Computed properties of LaScAs (P4/nmm)

This crystal was built from SrScAs (P4/nmm) by replacing Sr by La.

Method
The geometry is from r2SCAN (our DFT code, 500 eV cutoff) under symmetry constraints. Values from the hybrid HSE06 (our DFT code) follow a separate relaxation.

Computing times, on virtual CPUs of a shared AMD EPYC server
Method | k-points | One run
r2SCAN (our DFT code) | 10×10×5 | 57 s on 1 CPU
LAK (VASP) | 10×10×5 | not given
HSE06 (our DFT code) | 8×8×4 | 50 s on 4 CPUs
One run is the wall time to compute the 6-atom cell from scratch, at fixed geometry with those k-points, plus any analysis of its bands, orbitals and charges, which differs between methods.

The plasma energy is the unscreened one, from the bands' slopes on the Fermi surface, which was sampled on a fine grid of its own, and not on the k-mesh. It is not the plasmon's energy, which is shifted by transitions between bands. Among metals that have been measured, Drude fits to optical data mostly come within 10% of such values for simple and noble metals. They are up to about 40% lower for transition metals and their compounds, and lower still for strongly correlated ones. The mean over directions is a root mean square, and can be far from the value in any one direction: here the values in the basal plane and along c differ by a factor of up to 1.5. The resistivity is only the part that phonons cause in a perfect, ordered crystal, by the Boltzmann equation with harmonic phonons and no thermal expansion. In tests, half of 74 compounds measured 1.1 to 2 times r2SCAN's value, or 1.2 to 2.1 times PBEsol's, in part from their defects. A quarter measured more, carbides often several times as much, and a few about a third less than was computed. With a mean free path under about 3 nm a real metal's resistivity begins to saturate. That is left out, and may be why PBEsol puts titanium's and vanadium's about 25% high. Vanadium's is 60% high in r2SCAN, which makes its coupling too strong. The mean over directions is the inverse of the mean conductivity, and is near a polycrystal's value. HSE06 tends to make a metal's bands too wide and its moments too large, so a GGA is often nearer to measurement.

Structure
The crystal is tetragonal (P4/nmm). Its primitive cell in fractional coordinates:
a, b, c = 4.263, 4.263, 8.237 Å; α, β, γ = 90°, 90°, 90°
Sc 0 0 0
Sc 0.5 0.5 0
As 0.5 0 0.7644
As 0 0.5 0.2356
La 0.5 0 0.3551
La 0 0.5 0.6449

Stability
At 0 K, r2SCAN finds no imaginary vibration in a supercell of 108 atoms.

Properties
Property | r2SCAN | HSE06
Formation energy (eV/atom) | −1.169 | −1.171
Volume per atom (Å³) | 24.95 | 24.97
Resistivity from phonons at 300 K (mean over directions), in μΩ cm | 61.1 | n/a
Drude plasma energy (mean over directions), in eV | 2.89 | n/a

It has no band gap in r2SCAN, and the states at the Fermi level are mainly La d and Sc d. It has none in HSE06 either. LDA in the program GPAW has no result, as it didn't converge within the allowed steps.